ZrAl2 (P6222)

This crystal was modelled from TiSi2 (P6222) by replacing Ti by Zr, then replacing Si by Al.

How was it computed?
Our DFT code relaxed the cell in r2SCAN, with our DFT code's soft PAW datasets, plane waves to 500 eV, Gaussian smearing of 0.1 eV. A copy was also relaxed with the hybrid HSE06 (our DFT code), PBEsol (our DFT code) and the machine-learned potential PET-OMat-S.

Computing times, on virtual CPUs of a shared Intel Xeon server
Method | k-points | One run
r2SCAN (our DFT code) | 8×8×5 | 76 s on 1 CPU
r2SCAN (VASP) | 8×8×5 | not given
PBEsol (our DFT code) | 8×8×5 | 25 s on 1 CPU
r2SCAN+SOC (our DFT code) | 8×8×5 | 2.5 min on 1 CPU
MS-B86bl (VASP) | 8×8×5 | not given
HSE06 (our DFT code) | 8×8×5 | 78 s on 6 CPUs
PET-OMat-S | n/a | under 1 s on 1 CPU
One run is the wall time to compute the 9-atom cell from scratch, at fixed geometry with those k-points, plus any analysis of its bands, orbitals and charges, which differs between methods.

A machine-learned potential finds that this structure, once disturbed, distorts and gains at least 204 meV per atom. HSE06 tends to make a metal's bands too wide and its moments too large, so a GGA is often nearer to measurement. The density of states is a broadened average over interpolated bands, and can be 20% or more from the value at the Fermi level itself.

Where are the atoms?
The crystal is hexagonal, P6222 (No. 180), with a = 5.214 Å, c = 7.385 Å. Its sites are Al 6i (0.1828, 0.3657, 0); Zr 3c (1/2, 0, 0).

What does the calculation predict?
Method | Formation energy (eV/atom) | Volume per atom (Å³) | Density of states at E_F (states/eV per atom) | Highest phonon at Γ (cm⁻¹)
r2SCAN | −0.145 | 19.32 | 0.99 | n/a
HSE06 | −0.165 | 19.43 | 0.70 | 304
PBEsol | −0.148 | 18.83 | 1.21 | 287
PET-OMat-S | −0.164 | 19.21 | n/a | 291

It has no band gap in r2SCAN. It has none in HSE06 either.

What has been measured?
A sample of this composition has been made, with a cell that fits P63/mmc (Gießelmann et al., 2025).

What is known of its stability?
At 0 K, r2SCAN finds it unstable against strain.